Relaxed structures: Si5Ge4Sn

One point defect at a time was put into Si5Ge4Sn: Si vacancy (site 4 of 5); Ge vacancy (next to 2 Ge and 2 Si); Si-on-Sn antisite. The perfect cell has 50 atoms. Its lattice was held, and the atoms relaxed.

A neutral Si vacancy (site 4 of 5) in Si5Ge4Sn (Imm2), 50-atom cell, relaxed in r2SCAN:
49
Lattice="-3.9893 7.9694 0 7.9787 3.9847 0 -1.9947 -5.9771 -14.126" pbc="T T T"
Si -3.943 -0.095 -14.095
Si 0.06 0.008 -14.096
Si 4.029 -0.044 -14.052
Si 0.061 3.939 -14.065
Si 0.037 -4.026 -14.014
Si 0.054 -1.951 -12.782
Si -3.938 1.869 -12.785
Si 4.041 -2.044 -12.745
Si 4.032 1.933 -12.714
Si 0.06 1.969 -12.72
Si 2.067 5.836 -11.457
Si 2.032 -2.044 -11.432
Si -1.913 -1.925 -11.446
Si 2.044 1.92 -11.358
Si -1.971 1.976 -11.428
Si 2.163 -0.093 -10.072
Si -1.95 0.014 -10.084
Si -2.391 3.949 -10.146
Si 1.911 3.923 -10.071
Sn -1.276 -4.023 -9.988
Sn 0.091 -0.35 -8.484
Sn 4.245 0.021 -8.464
Sn -0.248 3.88 -8.548
Sn 3.972 4.253 -8.487
Ge -0.008 1.804 -6.905
Ge 4.047 2.121 -6.879
Ge -3.959 5.374 -6.888
Ge 0.014 5.915 -6.871
Ge 4.01 6.494 -6.888
Ge 6.043 1.927 -5.468
Ge -1.993 1.967 -5.474
Ge 2.017 1.963 -5.514
Ge -1.989 5.891 -5.47
Ge 2.038 5.967 -5.478
Ge 2.005 -0.036 -4.071
Ge 2.057 3.942 -4.059
Ge -1.897 3.934 -4.008
Ge 6.023 3.941 -4.044
Ge 1.964 7.926 -4.007
Si 0.038 -0.022 -2.68
Si 0.084 3.941 -2.662
Si 4.033 3.922 -2.674
Si -0.012 7.926 -2.66
Si 4.029 7.925 -2.719
Ge 4.014 1.943 -1.279
Ge 0.058 1.954 -1.285
Ge 0.048 5.929 -1.315
Ge 4.046 5.951 -1.335
Ge 4.033 9.908 -1.34

A neutral Si vacancy (site 4 of 5) in Si5Ge4Sn (Imm2), 50-atom cell, relaxed in PBE:
49
Lattice="-4.0282 8.0438 0 8.0564 4.0219 0 -2.0141 -6.0329 -14.2518" pbc="T T T"
Si -3.98 -0.094 -14.204
Si 0.06 0.006 -14.206
Si 4.069 -0.044 -14.161
Si 0.063 3.977 -14.174
Si 0.037 -4.063 -14.123
Si 4.083 -2.062 -12.85
Si 0.054 -1.972 -12.888
Si -3.978 1.89 -12.891
Si 0.059 1.987 -12.831
Si 4.075 1.951 -12.823
Si 2.089 5.892 -11.557
Si 2.052 -2.065 -11.538
Si -1.93 -1.945 -11.548
Si 2.064 1.936 -11.472
Si -1.991 1.999 -11.536
Si 2.18 -0.092 -10.183
Si -1.968 0.018 -10.196
Si -2.407 3.987 -10.246
Si 1.934 3.955 -10.182
Sn -1.274 -4.06 -10.067
Sn 0.09 -0.34 -8.581
Sn 4.277 0.019 -8.555
Sn -0.243 3.918 -8.643
Sn 4.012 4.281 -8.585
Ge -0.012 1.825 -6.969
Ge -4.002 5.416 -6.995
Ge 4.045 6.561 -6.993
Ge 4.087 2.138 -6.943
Ge 0.012 5.969 -6.934
Ge 2.035 1.981 -5.56
Ge 6.114 1.947 -5.524
Ge -2.029 1.982 -5.531
Ge -2.024 5.948 -5.528
Ge 2.069 6.019 -5.536
Ge 2.024 -0.039 -4.095
Ge 2.077 3.981 -4.081
Ge 6.082 3.977 -4.069
Ge -1.921 3.971 -4.041
Ge 1.987 8 -4.039
Si 0.037 -0.022 -2.689
Si 0.08 3.978 -2.677
Si 4.073 3.959 -2.682
Si -0.009 8 -2.674
Si 4.068 7.999 -2.732
Ge 0.058 1.974 -1.282
Ge 4.054 1.96 -1.275
Ge 0.048 5.984 -1.314
Ge 4.086 6.008 -1.331
Ge 4.073 9.999 -1.337

A neutral Ge vacancy (next to 2 Ge and 2 Si) in Si5Ge4Sn (Imm2), 50-atom cell, relaxed in r2SCAN:
49
Lattice="-3.9893 7.9694 0 7.9787 3.9847 0 -1.9947 -5.9771 -14.126" pbc="T T T"
Si 0.002 -1.988 -12.82
Si 3.987 -1.997 -12.82
Si -3.992 1.985 -12.82
Si 0 1.992 -12.806
Si 3.992 1.999 -12.82
Si -1.996 -1.996 -11.478
Si 1.995 -1.992 -11.481
Si -1.992 1.996 -11.471
Si 1.992 1.989 -11.471
Si 1.996 5.981 -11.478
Si -2.005 0.004 -10.158
Si 1.992 -0.011 -10.153
Si 5.984 0 -10.158
Si -1.992 3.996 -10.153
Si 2.005 3.981 -10.158
Sn -0.017 -0.038 -8.55
Sn 3.987 0.003 -8.544
Sn -3.987 3.981 -8.544
Sn 0.017 4.022 -8.55
Sn 3.989 3.985 -8.522
Ge 0 1.992 -6.931
Ge -0.093 -2.027 -6.822
Ge 4.078 1.977 -6.828
Ge 0.093 6.012 -6.822
Ge 3.901 5.992 -6.828
Ge -2.003 1.974 -5.538
Ge 2.003 2.011 -5.538
Ge -1.995 5.977 -5.544
Ge 5.968 1.696 -5.228
Ge 2.01 6.273 -5.228
Ge 1.997 0.007 -4.088
Ge 5.977 3.931 -4.106
Ge -1.997 3.978 -4.088
Ge 2.001 4.038 -4.106
Si 0.091 7.988 -2.881
Si 3.898 7.951 -2.881
Si -0.016 0 -2.733
Si 0.016 3.984 -2.733
Si 3.989 3.985 -2.726
Ge 0 1.992 -1.369
Ge 4.009 1.958 -1.414
Ge 0.02 6.02 -1.432
Ge 3.97 6.011 -1.414
Ge 3.969 9.919 -1.432
Si 2.005 1.982 -0.011
Si -1.995 5.977 -0.041
Si 1.993 5.985 -0.013
Si 5.974 5.987 -0.011
Si 1.997 9.954 -0.013

A neutral Ge vacancy (next to 2 Ge and 2 Si) in Si5Ge4Sn (Imm2), 50-atom cell, relaxed in PBE:
49
Lattice="-4.0282 8.0438 0 8.0564 4.0219 0 -2.0141 -6.0329 -14.2518" pbc="T T T"
Si 0.002 -2.008 -12.938
Si 4.027 -2.014 -12.938
Si -4.032 2.004 -12.937
Si 0 2.011 -12.927
Si 4.032 2.018 -12.937
Si -2.015 -2.017 -11.592
Si 2.014 -2.011 -11.597
Si -2.011 2.015 -11.588
Si 2.011 2.007 -11.588
Si 2.015 6.039 -11.592
Si -2.027 0.005 -10.272
Si 2.01 -0.012 -10.265
Si 6.042 0 -10.265
Si -2.01 4.034 -10.265
Si 2.027 4.017 -10.272
Sn -0.021 -0.048 -8.645
Sn 4.022 0.006 -8.635
Sn -4.022 4.016 -8.635
Sn 4.028 4.022 -8.614
Sn 0.021 4.07 -8.645
Ge 0 2.011 -7.001
Ge -0.122 -2.051 -6.869
Ge 4.152 1.997 -6.876
Ge 3.905 6.047 -6.876
Ge 0.122 6.072 -6.869
Ge -2.032 1.979 -5.589
Ge 2.032 2.042 -5.589
Ge -2.014 6.033 -5.598
Ge 6.025 1.586 -5.191
Ge 2.031 6.458 -5.191
Ge 2.03 0.011 -4.108
Ge 6.036 3.935 -4.144
Ge -2.03 4.011 -4.108
Ge 2.02 4.109 -4.144
Si 3.886 8.025 -2.926
Si 0.143 8.063 -2.926
Si -0.015 -0.004 -2.75
Si 0.015 4.026 -2.75
Si 4.028 4.022 -2.741
Ge 0 2.011 -1.375
Ge 4.046 1.969 -1.425
Ge 0.02 6.082 -1.439
Ge 4.01 6.074 -1.425
Ge 4.009 10.005 -1.439
Si 2.025 1.999 -0.004
Si -2.014 6.033 -0.035
Si 2.013 6.038 -0.008
Si 6.031 6.045 -0.004
Si 2.015 10.049 -0.008

A neutral Si-on-Sn antisite in Si5Ge4Sn (Imm2), 50-atom cell, relaxed in r2SCAN:
50
Lattice="-3.9893 7.9694 0 7.9787 3.9847 0 -1.9947 -5.9771 -14.126" pbc="T T T"
Si 0.004 -3.977 -14.092
Si -3.997 0.006 -14.095
Si -0.004 -0.007 -14.092
Si 3.989 0 -14.105
Si 0.007 3.979 -14.095
Si 3.988 -1.993 -12.78
Si -4.004 2.006 -12.766
Si 0.015 1.979 -12.766
Si 3.991 1.993 -12.78
Si 0 -1.992 -12.744
Si -1.995 1.992 -11.462
Si -2.015 -2.009 -11.421
Si 2.015 -1.975 -11.421
Si 2.021 1.972 -11.425
Si 1.969 5.997 -11.425
Si -1.97 0.005 -10.152
Si -2.019 3.98 -10.152
Si 1.995 3.985 -10.153
Si 2.125 0 -10.042
Si 5.854 0 -10.042
Sn 0.036 0.013 -8.558
Si 3.989 0 -8.575
Sn -4.025 3.972 -8.558
Sn -0.012 4.013 -8.57
Sn 4.002 3.956 -8.57
Ge 3.99 1.862 -7.05
Ge -0.001 6.108 -7.05
Ge 0 -1.992 -6.927
Ge -0.004 2.016 -6.925
Ge 3.993 5.953 -6.925
Ge 2.019 1.971 -5.561
Ge 5.958 1.966 -5.559
Ge -1.969 6.003 -5.559
Ge 1.97 5.999 -5.561
Ge -1.995 1.992 -5.515
Ge 1.996 0.001 -4.095
Ge -1.98 4.001 -4.109
Ge 1.995 3.985 -4.133
Ge 5.969 3.968 -4.109
Ge 1.993 7.968 -4.095
Si -0.006 -0.007 -2.738
Si 0.008 3.981 -2.739
Si 3.981 3.989 -2.739
Si 0 7.969 -2.725
Si 3.995 7.977 -2.738
Ge 0.001 1.991 -1.358
Ge 3.989 1.994 -1.351
Ge 0 5.976 -1.351
Ge 3.988 5.978 -1.358
Ge 3.989 9.962 -1.356

A neutral Si-on-Sn antisite in Si5Ge4Sn (Imm2), 50-atom cell, relaxed in PBE:
50
Lattice="-4.0282 8.0438 0 8.0564 4.0219 0 -2.0141 -6.0329 -14.2518" pbc="T T T"
Si 0.004 -4.015 -14.202
Si -4.036 0.006 -14.205
Si -0.004 -0.007 -14.202
Si 4.028 0 -14.215
Si 0.008 4.016 -14.205
Si 0 -2.011 -12.852
Si 4.026 -2.012 -12.889
Si -4.043 2.024 -12.875
Si 0.015 1.997 -12.875
Si 4.03 2.012 -12.889
Si -2.014 2.011 -11.571
Si -2.035 -2.028 -11.529
Si 2.035 -1.994 -11.529
Si 2.041 1.99 -11.533
Si 1.987 6.053 -11.533
Si -1.989 0.005 -10.26
Si -2.039 4.017 -10.26
Si 2.014 4.022 -10.261
Si 2.148 0 -10.148
Si 5.908 0 -10.148
Sn 0.038 0.013 -8.655
Si 4.028 0 -8.677
Sn -4.066 4.009 -8.655
Sn 4.041 3.993 -8.667
Sn -0.013 4.051 -8.667
Ge 4.029 1.874 -7.13
Ge -0.001 6.169 -7.13
Ge 0 -2.011 -7
Ge -0.003 2.035 -6.997
Ge 4.032 6.009 -6.997
Ge -2.014 2.011 -5.563
Ge 2.041 1.988 -5.612
Ge 6.014 1.983 -5.61
Ge -1.986 6.061 -5.61
Ge 1.987 6.056 -5.612
Ge 2.014 4.022 -4.16
Ge 2.016 0.001 -4.12
Ge -1.998 4.039 -4.135
Ge 6.027 4.004 -4.135
Ge 2.012 8.042 -4.12
Si -0.006 -0.008 -2.749
Si 0.008 4.017 -2.75
Si 4.02 4.026 -2.75
Si 0 8.044 -2.736
Si 4.034 8.051 -2.749
Ge 0.001 2.01 -1.355
Ge 4.027 6.034 -1.355
Ge 4.028 10.055 -1.353
Ge 4.028 2.012 -1.348
Ge 0 6.032 -1.348
